Computed properties of Ca6Cu14MgZn2Ag (R3m)

This crystal was built from Ca3Cu7Zn2 (R-3m) by replacing 50% of the Zn by Mg in an ordered pattern, then rearranging the Mg and Zn atoms into a pattern of space group R-3m, then replacing 50% of the Mg by Ag in an ordered pattern.

Our DFT code relaxed the cell in r2SCAN, with our DFT code's soft PAW datasets, plane waves to 500 eV, Gaussian smearing of 0.1 eV. A copy was also relaxed with PBEsol (our DFT code) and the machine-learned potential PET-OMAD-S.

Computing times, on virtual CPUs of a shared AMD EPYC server
Method | k-points | One run
r2SCAN (our DFT code) | 7×7×7 | 4 min on 4 CPUs
r2SCAN (VASP) | 7×7×7 | not given
PBEsol (our DFT code) | 7×7×7 | 4.4 min on 2 CPUs
r2SCAN+rVV10 (our DFT code) | 7×7×7 | 1.7 min on 4 CPUs
MS-PBEl (VASP) | 7×7×7 | not given
PET-OMAD-S | n/a | under 1 s on 1 CPU
One run is the wall time to compute the 24-atom cell from scratch, at fixed geometry with those k-points, plus any analysis of its bands, orbitals and charges, which differs between methods.

The density of states is a broadened average over interpolated bands, and can be 20% or more from the value at the Fermi level itself.

Property | r2SCAN | PBEsol | PET-OMAD-S
Formation energy (eV/atom) | −0.114 | −0.120 | −0.126
Volume per atom (Å³) | 16.73 | 16.34 | 16.37
Bulk modulus (GPa) | n/a | n/a | 74
Density of states within 0.4 eV of E_F (states/eV per atom) | 0.45 | 0.47 | n/a

It has no band gap in r2SCAN.

At 0 K, PET-OMAD-S finds no imaginary vibration at the zone centre.

Trigonal, R3m (No. 160, hexagonal axes), with a = 5.241 Å, c = 50.631 Å
Ca 3a (0, 0, 0.0000), 3a (0, 0, 0.5006), 3a (0, 0, 0.0696), 3a (0, 0, 0.5719), 3a (0, 0, 0.4288), 3a (0, 0, 0.9305)
Cu 3a (0, 0, 0.7487), 3a (0, 0, 0.2524), 9b (0.5021, 0.0043, 0.0406), 9b (0.3264, 0.1632, 0.2106), 9b (0.3379, 0.1689, 0.1233), 9b (0.1647, 0.3294, 0.2936)
Ag 3a (0, 0, 0.1660)
Zn 3a (0, 0, 0.6663), 3a (0, 0, 0.3347)
Mg 3a (0, 0, 0.8347)